Crystal record: Ba2Y2AgAuTe6 (Amm2)

Ba2Y2AgAuTe6 was modelled from BaYAgTe3 (Cmcm) by replacing 50% of the Ag by Au in an ordered pattern.

VASP relaxed the cell in r2SCAN, with PBE PAW potentials (Y_sv, Ag, Te, Ba_sv_GW, Au), a 520 eV cutoff, Gaussian smearing of 0.02 eV. That geometry also served for the hybrid HSE06 (VASP). A copy was also relaxed with PBEsol (GPAW) and the machine-learned potential PET-OMat-S.

Computing times, on virtual CPUs of a shared Intel Xeon server
Method | k-points | One run
r2SCAN (VASP) | 6×6×3 | not given
PBEsol (GPAW) | 6×6×3 | 3.3 min on 6 CPUs
SCAN (GPAW) | 6×6×3 | 36 min on 8 CPUs
rMS-RPBEl (VASP) | 6×6×3 | not given
HSE06 (VASP) | 4×4×2 | not given
PET-OMat-S | n/a | under 1 s on 1 CPU
One run is the wall time to compute the 12-atom cell from scratch, at fixed geometry with those k-points, plus any analysis of its bands, orbitals and charges, which differs between methods.

Spin-orbit coupling is left out of the properties listed below, though the crystal holds Te. Optical values are for the mean permittivity over polarisations, from direct transitions, broadened by 0.1 eV or more, and lack excitons, local fields and phonons. They have a k-mesh of their own (8×8×4), which can leave them a few per cent off. For HSE06 they come from the transitions of r2SCAN, all moved by the difference between the direct gaps, which can jump by a few tenths of an eV where that gap changes its k-point or its bands. The onset of absorption is not the band gap. In tests on known crystals, it was typically 23% too low in PBEsol and 8% too low in r2SCAN, but 9% too high with the hybrid HSE06. In tests on transparent crystals, the index at 589 nm was typically 11% too high in PBEsol and 6% too high in r2SCAN, and 3 or 4% off with the hybrid HSE06. In tests on known crystals, the index and extinction at 193 nm were typically 0.1 off, and at times 0.6. A method whose gap is too narrow can find absorption in a crystal that is really transparent at that wavelength.

Property | r2SCAN | HSE06 | PBEsol | PET-OMat-S
Band gap (eV) | 1.01 | 1.34 | 0.51 | n/a
Formation energy (eV/atom) | −1.484 | n/a | −1.260 | −1.263
Volume per atom (Å³) | 32.56 | n/a | 30.82 | 32.92
Onset of strong absorption (10 per μm), in eV | 2.53 | 2.83 | 2.07 | n/a
Reflectance at 589 nm (%) | 30.6 | 27.9 | 37.5 | n/a
Refractive index at 589 nm | 3.46 | 3.24 | 4.10 | n/a
Extinction coefficient at 193 nm | 1.83 | 1.92 | 1.94 | n/a

In r2SCAN the gap is indirect; the valence edge is mainly Te p; the conduction edge is mainly Y d.

At 0 K, PET-OMat-S finds a vibration that is very soft or unstable.

The crystal is orthorhombic, Amm2 (No. 38), with a = 11.497 Å, b = 4.505 Å, c = 15.086 Å. Its sites are Y 4c (0.2525, 0, 0.0003); Au 2b (1/2, 0, 0.4652); Ag 2a (0, 0, 0.5319); Te 2b (1/2, 0, 0.0787), 2a (0, 0, 0.9209), 4c (0.3022, 0, 0.3621), 4c (0.1987, 0, 0.6387); Ba 2b (1/2, 0, 0.7568), 2a (0, 0, 0.2442). Y has 6 Te at 3.08 to 3.14 Å.